Relaxed structures: Sr2PbSnO6

In Sr2PbSnO6, every Sn atom was replaced by Zr, Nb or Hf. Each began in the structure of Sr2PbSnO6, and the atoms and the lattice relaxed within its symmetry.

Sr2PbSnO6 (Fm-3m), unstable to distortion according to a learned potential, relaxed in LDA (VASP):
{"group": "Fm-3m", "cell": {"a": 8.254}, "sites": [["O", "24e", 0, 0, 0.2441], ["Pb", "4b", 0, 0, 0.5], ["Sn", "4a", 0, 0, 0], ["Sr", "8c", 0.25, 0.25, 0.25]]}

Sr2PbZrO6 (Fm-3m), unstable to distortion according to a learned potential, relaxed in r2SCAN (VASP):
{"group": "Fm-3m", "cell": {"a": 8.376}, "sites": [["O", "24e", 0, 0, 0.2462], ["Pb", "4b", 0, 0, 0.5], ["Sr", "8c", 0.25, 0.25, 0.25], ["Zr", "4a", 0, 0, 0]]}

Sr2PbZrO6 (Fm-3m), unstable to distortion according to a learned potential, relaxed in LDA (VASP):
{"group": "Fm-3m", "cell": {"a": 8.313}, "sites": [["O", "24e", 0, 0, 0.2449], ["Pb", "4b", 0, 0, 0.5], ["Sr", "8c", 0.25, 0.25, 0.25], ["Zr", "4a", 0, 0, 0]]}

Sr2PbNbO6 (Fm-3m), unstable to distortion according to a learned potential, relaxed in PBEsol (Quantum ESPRESSO):
{"group": "Fm-3m", "cell": {"a": 8.411}, "sites": [["Nb", "4a", 0, 0, 0], ["O", "24e", 0, 0, 0.2336], ["Pb", "4b", 0, 0, 0.5], ["Sr", "8c", 0.25, 0.25, 0.25]]}

Sr2PbNbO6 (Fm-3m), unstable to distortion according to a learned potential, relaxed in LDA (VASP):
{"group": "Fm-3m", "cell": {"a": 8.393}, "sites": [["Nb", "4a", 0, 0, 0], ["O", "24e", 0, 0, 0.2348], ["Pb", "4b", 0, 0, 0.5], ["Sr", "8c", 0.25, 0.25, 0.25]]}

Sr2PbHfO6 (Fm-3m), unstable to distortion according to a learned potential, relaxed in r2SCAN (VASP):
{"group": "Fm-3m", "cell": {"a": 8.331}, "sites": [["Hf", "4a", 0, 0, 0], ["O", "24e", 0, 0, 0.2449], ["Pb", "4b", 0, 0, 0.5], ["Sr", "8c", 0.25, 0.25, 0.25]]}

Sr2PbHfO6 (Fm-3m), unstable to distortion according to a learned potential, relaxed in LDA (VASP):
{"group": "Fm-3m", "cell": {"a": 8.275}, "sites": [["Hf", "4a", 0, 0, 0], ["O", "24e", 0, 0, 0.2439], ["Pb", "4b", 0, 0, 0.5], ["Sr", "8c", 0.25, 0.25, 0.25]]}
